Relaxed structures: In6GaAs7

Biaxial strain was applied to In6GaAs7 in the (0001) plane. Positive strain is tensile. Indices refer to the conventional cell of the ordered crystal (R3m). On the cubic axes of the simpler crystal in which Ga and In aren't told apart, (0001) is of the type {111}. The atoms and the rest of the lattice relaxed, so that the only stress is the imposed one.

In6GaAs7 (R3m), relaxed in LDA (SIESTA):
{"group": "R3m", "cell": {"a": 4.239, "c": 72.676}, "sites": [["As", "3a", 0, 0, 0.1428], ["As", "3a", 0, 0, 0.2879], ["As", "3a", 0, 0, 0.4278], ["As", "3a", 0, 0, 0.5727], ["As", "3a", 0, 0, 0.7129], ["As", "3a", 0, 0, 0.8578], ["As", "3a", 0, 0, 0.9979], ["Ga", "3a", 0, 0, 0.9643], ["In", "3a", 0, 0, 0.1068], ["In", "3a", 0, 0, 0.2517], ["In", "3a", 0, 0, 0.3919], ["In", "3a", 0, 0, 0.5368], ["In", "3a", 0, 0, 0.6769], ["In", "3a", 0, 0, 0.8218]]}

In6GaAs7 (R3m), -0.5% biaxial strain in the (0001) plane, relaxed in PBE (VASP):
{"group": "R3m", "cell": {"a": 4.314, "c": 74.546}, "sites": [["As", "3a", 0, 0, 0.0021], ["As", "3a", 0, 0, 0.1423], ["As", "3a", 0, 0, 0.2872], ["As", "3a", 0, 0, 0.4273], ["As", "3a", 0, 0, 0.5722], ["As", "3a", 0, 0, 0.7122], ["As", "3a", 0, 0, 0.8573], ["Ga", "3a", 0, 0, 0.0356], ["In", "3a", 0, 0, 0.1782], ["In", "3a", 0, 0, 0.3231], ["In", "3a", 0, 0, 0.4632], ["In", "3a", 0, 0, 0.6081], ["In", "3a", 0, 0, 0.7482], ["In", "3a", 0, 0, 0.8931]]}

In6GaAs7 (R3m), -0.5% biaxial strain in the (0001) plane, relaxed in LDA (SIESTA):
{"group": "R3m", "cell": {"a": 4.218, "c": 72.908}, "sites": [["As", "3a", 0, 0, 0.0021], ["As", "3a", 0, 0, 0.1423], ["As", "3a", 0, 0, 0.2872], ["As", "3a", 0, 0, 0.4273], ["As", "3a", 0, 0, 0.5722], ["As", "3a", 0, 0, 0.7122], ["As", "3a", 0, 0, 0.8573], ["Ga", "3a", 0, 0, 0.0357], ["In", "3a", 0, 0, 0.1781], ["In", "3a", 0, 0, 0.3231], ["In", "3a", 0, 0, 0.4632], ["In", "3a", 0, 0, 0.6081], ["In", "3a", 0, 0, 0.7482], ["In", "3a", 0, 0, 0.8931]]}

In6GaAs7 (R3m), +0.5% biaxial strain in the (0001) plane, relaxed in PBE (VASP):
{"group": "R3m", "cell": {"a": 4.357, "c": 74.121}, "sites": [["As", "3a", 0, 0, 0.1429], ["As", "3a", 0, 0, 0.2879], ["As", "3a", 0, 0, 0.4279], ["As", "3a", 0, 0, 0.5728], ["As", "3a", 0, 0, 0.713], ["As", "3a", 0, 0, 0.8578], ["As", "3a", 0, 0, 0.9981], ["Ga", "3a", 0, 0, 0.9644], ["In", "3a", 0, 0, 0.1067], ["In", "3a", 0, 0, 0.2516], ["In", "3a", 0, 0, 0.3918], ["In", "3a", 0, 0, 0.5367], ["In", "3a", 0, 0, 0.6768], ["In", "3a", 0, 0, 0.8217]]}

In6GaAs7 (R3m), +0.5% biaxial strain in the (0001) plane, relaxed in LDA (SIESTA):
{"group": "R3m", "cell": {"a": 4.26, "c": 72.449}, "sites": [["As", "3a", 0, 0, 0.002], ["As", "3a", 0, 0, 0.1422], ["As", "3a", 0, 0, 0.287], ["As", "3a", 0, 0, 0.4272], ["As", "3a", 0, 0, 0.5721], ["As", "3a", 0, 0, 0.7121], ["As", "3a", 0, 0, 0.8571], ["Ga", "3a", 0, 0, 0.0357], ["In", "3a", 0, 0, 0.1783], ["In", "3a", 0, 0, 0.3232], ["In", "3a", 0, 0, 0.4633], ["In", "3a", 0, 0, 0.6082], ["In", "3a", 0, 0, 0.7483], ["In", "3a", 0, 0, 0.8932]]}

In6GaAs7 (R3m), +1% biaxial strain in the (0001) plane, relaxed in PBE (VASP):
{"group": "R3m", "cell": {"a": 4.379, "c": 73.916}, "sites": [["As", "3a", 0, 0, 0.1429], ["As", "3a", 0, 0, 0.2879], ["As", "3a", 0, 0, 0.428], ["As", "3a", 0, 0, 0.5728], ["As", "3a", 0, 0, 0.713], ["As", "3a", 0, 0, 0.8579], ["As", "3a", 0, 0, 0.9981], ["Ga", "3a", 0, 0, 0.9644], ["In", "3a", 0, 0, 0.1067], ["In", "3a", 0, 0, 0.2516], ["In", "3a", 0, 0, 0.3917], ["In", "3a", 0, 0, 0.5366], ["In", "3a", 0, 0, 0.6768], ["In", "3a", 0, 0, 0.8216]]}

In6GaAs7 (R3m), +1% biaxial strain in the (0001) plane, relaxed in LDA (SIESTA):
{"group": "R3m", "cell": {"a": 4.281, "c": 72.219}, "sites": [["As", "3a", 0, 0, 0.1429], ["As", "3a", 0, 0, 0.2879], ["As", "3a", 0, 0, 0.428], ["As", "3a", 0, 0, 0.5728], ["As", "3a", 0, 0, 0.713], ["As", "3a", 0, 0, 0.8579], ["As", "3a", 0, 0, 0.9981], ["Ga", "3a", 0, 0, 0.9642], ["In", "3a", 0, 0, 0.1067], ["In", "3a", 0, 0, 0.2516], ["In", "3a", 0, 0, 0.3917], ["In", "3a", 0, 0, 0.5366], ["In", "3a", 0, 0, 0.6768], ["In", "3a", 0, 0, 0.8216]]}

In6GaAs7 (R3m), +1% biaxial strain in the (0001) plane, other dimensions held, relaxed in PBE (VASP):
{"group": "R3m", "cell": {"a": 4.379, "c": 74.337}, "sites": [["As", "3a", 0, 0, 0.1429], ["As", "3a", 0, 0, 0.2878], ["As", "3a", 0, 0, 0.4279], ["As", "3a", 0, 0, 0.5728], ["As", "3a", 0, 0, 0.713], ["As", "3a", 0, 0, 0.8578], ["As", "3a", 0, 0, 0.9981], ["Ga", "3a", 0, 0, 0.9644], ["In", "3a", 0, 0, 0.1067], ["In", "3a", 0, 0, 0.2516], ["In", "3a", 0, 0, 0.3918], ["In", "3a", 0, 0, 0.5366], ["In", "3a", 0, 0, 0.6768], ["In", "3a", 0, 0, 0.8217]]}

In6GaAs7 (R3m), +1% biaxial strain in the (0001) plane, other dimensions held, relaxed in LDA (SIESTA):
{"group": "R3m", "cell": {"a": 4.281, "c": 72.679}, "sites": [["As", "3a", 0, 0, 0.1429], ["As", "3a", 0, 0, 0.2879], ["As", "3a", 0, 0, 0.4279], ["As", "3a", 0, 0, 0.5728], ["As", "3a", 0, 0, 0.713], ["As", "3a", 0, 0, 0.8578], ["As", "3a", 0, 0, 0.9981], ["Ga", "3a", 0, 0, 0.9643], ["In", "3a", 0, 0, 0.1067], ["In", "3a", 0, 0, 0.2516], ["In", "3a", 0, 0, 0.3918], ["In", "3a", 0, 0, 0.5366], ["In", "3a", 0, 0, 0.6768], ["In", "3a", 0, 0, 0.8217]]}
